Relaxed structures: ZrPCl

Hydrostatic pressure was applied to ZrPCl. The atoms and the lattice relaxed at each pressure.

ZrPCl (P-4m2), unstable to distortion according to a learned potential, relaxed in LDA (Quantum ESPRESSO):
{"group": "P-4m2", "cell": {"a": 4.401, "c": 6.286}, "sites": [["Cl", "2g", 0, 0.5, 0.2858], ["P", "2g", 0, 0.5, 0.7776], ["Zr", "1a", 0, 0, 0], ["Zr", "1c", 0.5, 0.5, 0.5]]}

ZrPCl (P-4m2), unstable to distortion according to a learned potential, relaxed in vdW-DF-cx (SIESTA):
{"group": "P-4m2", "cell": {"a": 4.459, "c": 6.399}, "sites": [["Cl", "2g", 0, 0.5, 0.2912], ["P", "2g", 0, 0.5, 0.7812], ["Zr", "1a", 0, 0, 0], ["Zr", "1c", 0.5, 0.5, 0.5]]}

ZrPCl (P-4m2), at 0.5 GPa, relaxed in PBEsol (VASP):
{"group": "P-4m2", "cell": {"a": 4.429, "c": 6.333}, "sites": [["Cl", "2g", 0, 0.5, 0.2871], ["P", "2g", 0, 0.5, 0.7782], ["Zr", "1a", 0, 0, 0], ["Zr", "1c", 0.5, 0.5, 0.5]]}

ZrPCl (P-4m2), at 0.5 GPa, relaxed in LDA (Quantum ESPRESSO):
{"group": "P-4m2", "cell": {"a": 4.394, "c": 6.273}, "sites": [["Cl", "2g", 0, 0.5, 0.285], ["P", "2g", 0, 0.5, 0.7771], ["Zr", "1a", 0, 0, 0], ["Zr", "1c", 0.5, 0.5, 0.5]]}

ZrPCl (P-4m2), at 0.5 GPa, relaxed in vdW-DF-cx (SIESTA):
{"group": "P-4m2", "cell": {"a": 4.452, "c": 6.382}, "sites": [["Cl", "2g", 0, 0.5, 0.29], ["P", "2g", 0, 0.5, 0.7805], ["Zr", "1a", 0, 0, 0], ["Zr", "1c", 0.5, 0.5, 0.5]]}

ZrPCl (P-4m2), at 1 GPa, relaxed in PBEsol (VASP):
{"group": "P-4m2", "cell": {"a": 4.422, "c": 6.318}, "sites": [["Cl", "2g", 0, 0.5, 0.2861], ["P", "2g", 0, 0.5, 0.7776], ["Zr", "1a", 0, 0, 0], ["Zr", "1c", 0.5, 0.5, 0.5]]}

ZrPCl (P-4m2), at 1 GPa, relaxed in LDA (Quantum ESPRESSO):
{"group": "P-4m2", "cell": {"a": 4.387, "c": 6.259}, "sites": [["Cl", "2g", 0, 0.5, 0.2841], ["P", "2g", 0, 0.5, 0.7766], ["Zr", "1a", 0, 0, 0], ["Zr", "1c", 0.5, 0.5, 0.5]]}

ZrPCl (P-4m2), at 1 GPa, relaxed in vdW-DF-cx (SIESTA):
{"group": "P-4m2", "cell": {"a": 4.444, "c": 6.365}, "sites": [["Cl", "2g", 0, 0.5, 0.289], ["P", "2g", 0, 0.5, 0.7798], ["Zr", "1a", 0, 0, 0], ["Zr", "1c", 0.5, 0.5, 0.5]]}

ZrPCl (P-4m2), at 2 GPa, relaxed in PBEsol (VASP):
{"group": "P-4m2", "cell": {"a": 4.408, "c": 6.29}, "sites": [["Cl", "2g", 0, 0.5, 0.2844], ["P", "2g", 0, 0.5, 0.7765], ["Zr", "1a", 0, 0, 0], ["Zr", "1c", 0.5, 0.5, 0.5]]}

ZrPCl (P-4m2), at 2 GPa, relaxed in LDA (Quantum ESPRESSO):
{"group": "P-4m2", "cell": {"a": 4.374, "c": 6.234}, "sites": [["Cl", "2g", 0, 0.5, 0.2826], ["P", "2g", 0, 0.5, 0.7756], ["Zr", "1a", 0, 0, 0], ["Zr", "1c", 0.5, 0.5, 0.5]]}

ZrPCl (P-4m2), at 2 GPa, relaxed in vdW-DF-cx (SIESTA):
{"group": "P-4m2", "cell": {"a": 4.43, "c": 6.336}, "sites": [["Cl", "2g", 0, 0.5, 0.2871], ["P", "2g", 0, 0.5, 0.7787], ["Zr", "1a", 0, 0, 0], ["Zr", "1c", 0.5, 0.5, 0.5]]}
